Relaxed structures: HoBi

Films of HoBi with (001) faces were cut to different thicknesses. Each has the bulk's composition, and bare surfaces. The in-plane lattice was held at the bulk's, and all atoms relaxed.

HoBi (Fm-3m), spin-polarized, relaxed in PBEsol (our DFT code):
{"group": "Fm-3m", "cell": {"a": 6.28}, "sites": [["Bi", "4b", 0, 0, 0.5], ["Ho", "4a", 0, 0, 0]]}

HoBi (Fm-3m), spin-polarized, relaxed in PBE+U (VASP):
{"group": "Fm-3m", "cell": {"a": 6.397}, "sites": [["Bi", "4b", 0, 0, 0.5], ["Ho", "4a", 0, 0, 0]]}

HoBi (Fm-3m), spin-polarized, relaxed in r2SCAN (VASP):
{"group": "Fm-3m", "cell": {"a": 6.327}, "sites": [["Bi", "4b", 0, 0, 0.5], ["Ho", "4a", 0, 0, 0]]}

The (001) surface of HoBi (Fm-3m), 6.3 Å film, spin-polarized, relaxed in PBEsol (our DFT code) (doubtful):
4
Lattice="4.4407 0 0 0 4.4407 0 0 0 16.14" pbc="T T F"
Bi 0 0 6.304
Ho 2.22 2.22 6.666
Ho 0 0 9.474
Bi 2.22 2.22 9.837

The (001) surface of HoBi (Fm-3m), 6.3 Å film, spin-polarized, relaxed in r2SCAN (VASP):
4
Lattice="4.4739 0 0 0 4.4739 0 0 0 16.14" pbc="T T F"
Bi 0 0 6.263
Ho 2.237 2.237 6.655
Ho 0 0 9.485
Bi 2.237 2.237 9.877
